Cd4HgSeTe4 (I-4)

The starting structure is that of CdTe (F-43m), with 1/5 of the Cd replaced by Hg and 1/5 of the Te replaced by Se in one ordered arrangement.

VASP relaxed the cell in r2SCAN, with PBE PAW potentials (Se, Cd, Te, Hg), a 450 eV cutoff, Gaussian smearing of 0.02 eV. That geometry also served for the hybrid HSE06 (VASP). A copy was also relaxed with PBEsol (VASP).

Computing times, on virtual CPUs of a shared AMD EPYC server
Method | k-points | One run
r2SCAN (VASP) | 4×4×4 | not given
r2SCAN (GPAW) | 4×4×4 | 5.6 min on 8 CPUs
PBEsol (VASP) | 4×4×4 | not given
GLLB-SC (GPAW) | 4×4×4 | 1.9 min on 2 CPUs
TASK (GPAW) | 4×4×4 | 3.9 min on 2 CPUs
r2SCANh (VASP) | 3×3×3 | not given
HSE06 (VASP) | 3×3×3 | not given
One run is the wall time to compute the 10-atom cell from scratch, at fixed geometry with those k-points, plus any analysis of its bands, orbitals and charges, which differs between methods.

Spin-orbit coupling is left out of the properties listed below, though the crystal holds Hg and Te.

The crystal is tetragonal (I-4). Its primitive cell in POSCAR format:
Cd4HgSeTe4
1.0
-5.119 5.119 3.2384
5.119 -5.119 3.2384
5.119 5.119 -3.2384
Se Cd Te Hg
1 4 4 1
Direct
0 0 0
0.8596 0.5718 0.9027
0.6691 0.9569 0.0973
0.0431 0.1404 0.7122
0.4282 0.3309 0.2878
0.2035 0.6005 0.805
0.6015 0.7965 0.397
0.3995 0.2045 0.603
0.7955 0.3985 0.195
0.25 0.75 0.5

Property | r2SCAN | HSE06 | PBEsol
Band gap (eV) | 0.76 | 1.14 | 0.29
Formation energy (eV/atom) | −0.520 | n/a | −0.361
Volume per atom (Å³) | 33.94 | n/a | 33.00
Bulk modulus (GPa) | 43 | n/a | 44
Harmonic-mean electron mass (m_e) | 0.066 | n/a | n/a
Harmonic-mean hole mass (m_e) | 0.17 | n/a | n/a

In r2SCAN the gap is direct; the valence edge is mainly Te p; the conduction edge is mainly Cd s and Te s. TASK in the program GPAW disagrees on the band gap, giving 1.44 eV.

At 0 K, PBEsol finds no imaginary vibration at the zone centre.